Relaxed structures: CuAl7

One point defect at a time was put into CuAl7: Cu-on-Al antisite (site 2 of 4); Al vacancy (site 4 of 4); Cu vacancy. The perfect cell has 32 atoms. Its lattice was held, and the atoms relaxed.

CuAl7 (C2/m), relaxed in r2SCAN (VASP):
{"group": "C2/m", "cell": {"a": 9.65, "b": 5.587, "c": 4.798, "beta": 109.37}, "sites": [["Al", "2c", 0, 0, 0.5], ["Al", "4f", 0.25, 0.25, 0.5], ["Al", "4g", 0, 0.2532, 0], ["Al", "4i", 0.2463, 0.5, 0.9884], ["Cu", "2d", 0, 0.5, 0.5]]}

A neutral Cu-on-Al antisite (site 2 of 4) in CuAl7 (C2/m), 32-atom cell, relaxed in r2SCAN (VASP):
32
Lattice="1.6 5.5872 -4.5233 1.6 -5.5872 -4.5233 -9.6502 0 -0.0178" pbc="T T T"
Al -4.786 -1.375 -6.852
Al -4.786 1.375 -6.852
Cu -7.238 -2.756 -6.816
Al -0.029 -1.395 -6.785
Cu -2.406 0 -6.763
Al 2.395 0 -6.781
Al -0.029 1.395 -6.785
Cu -7.238 2.756 -6.816
Al -5.656 -2.811 -4.608
Al -0.821 0 -4.56
Al -5.656 2.811 -4.608
Al -8.03 -4.196 -4.541
Al -3.297 -4.232 -4.492
Al -0.804 -2.807 -4.473
Al -8.051 -1.423 -4.533
Al -3.223 -1.39 -4.539
Al -5.617 0 -4.496
Al -8.051 1.423 -4.533
Al -3.223 1.39 -4.539
Al -0.804 2.807 -4.473
Al -8.03 4.196 -4.541
Al -3.297 4.232 -4.492
Al -6.445 -1.389 -2.265
Al -1.59 -1.396 -2.26
Al -8.828 0 -2.261
Cu -4.014 0 -2.28
Al -6.445 1.389 -2.265
Al -1.59 1.396 -2.26
Al -4.026 -2.74 -2.246
Al -4.026 2.74 -2.246
Al -2.455 0 -0.058
Cu -7.259 0 -0.018

A neutral Al vacancy (site 4 of 4) in CuAl7 (C2/m), 32-atom cell, relaxed in r2SCAN (VASP):
{"group": "C2/m", "cell": {"a": 9.596, "b": 11.174, "c": 9.65, "beta": 109.37}, "sites": [["Al", "2a", 0, 0, 0], ["Al", "4h", 0, 0.2553, 0.5], ["Al", "4i", 0.2399, 0.5, 0.7456], ["Al", "4i", 0.2455, 0, 0.7473], ["Al", "8j", 0.0009, 0.125, 0.2508], ["Al", "8j", 0.0029, 0.3763, 0.2431], ["Al", "8j", 0.2428, 0.3753, 0.0006], ["Al", "8j", 0.246, 0.2488, 0.2464], ["Al", "8j", 0.2486, 0.1237, 0.5003], ["Cu", "2c", 0, 0, 0.5], ["Cu", "2d", 0, 0.5, 0.5], ["Cu", "4g", 0, 0.2396, 0]]}

A neutral Al vacancy (site 4 of 4) in CuAl7 (C2/m), 32-atom cell, relaxed in PBEsol (VASP):
{"group": "C2/m", "cell": {"a": 9.602, "b": 11.246, "c": 9.698, "beta": 109.25}, "sites": [["Al", "2a", 0, 0, 0], ["Al", "4h", 0, 0.2566, 0.5], ["Al", "4i", 0.2382, 0.5, 0.7447], ["Al", "4i", 0.2443, 0, 0.747], ["Al", "8j", 0.0011, 0.1253, 0.2506], ["Al", "8j", 0.0042, 0.3766, 0.2409], ["Al", "8j", 0.2407, 0.3754, 0.0011], ["Al", "8j", 0.2467, 0.248, 0.246], ["Al", "8j", 0.2482, 0.1234, 0.5007], ["Cu", "2c", 0, 0, 0.5], ["Cu", "2d", 0, 0.5, 0.5], ["Cu", "4g", 0, 0.2394, 0]]}

A neutral Cu vacancy in CuAl7 (C2/m), 32-atom cell, relaxed in r2SCAN (VASP):
{"group": "C2/m", "cell": {"a": 9.596, "b": 11.174, "c": 9.65, "beta": 109.37}, "sites": [["Al", "2a", 0, 0, 0], ["Al", "2b", 0, 0.5, 0], ["Al", "4h", 0, 0.2468, 0.5], ["Al", "4i", 0.2433, 0.5, 0.7471], ["Al", "4i", 0.2455, 0, 0.7453], ["Al", "8j", 0.0001, 0.3745, 0.2498], ["Al", "8j", 0.0013, 0.1243, 0.7513], ["Al", "8j", 0.2451, 0.2485, 0.2464], ["Al", "8j", 0.2486, 0.3774, 0.5003], ["Al", "8j", 0.249, 0.1269, 0.9987], ["Cu", "2c", 0, 0, 0.5], ["Cu", "4g", 0, 0.2533, 0]]}

A neutral Cu vacancy in CuAl7 (C2/m), 32-atom cell, relaxed in PBEsol (VASP):
{"group": "C2/m", "cell": {"a": 9.602, "b": 11.246, "c": 9.698, "beta": 109.25}, "sites": [["Al", "2a", 0, 0, 0], ["Al", "2b", 0, 0.5, 0], ["Al", "4h", 0, 0.2467, 0.5], ["Al", "4i", 0.2428, 0.5, 0.7464], ["Al", "4i", 0.2449, 0, 0.7449], ["Al", "8j", 0, 0.3747, 0.7497], ["Al", "8j", 0.0014, 0.1245, 0.7514], ["Al", "8j", 0.2442, 0.2486, 0.2458], ["Al", "8j", 0.2483, 0.3779, 0.5004], ["Al", "8j", 0.2488, 0.1273, 0.9988], ["Cu", "2c", 0, 0, 0.5], ["Cu", "4g", 0, 0.2552, 0]]}
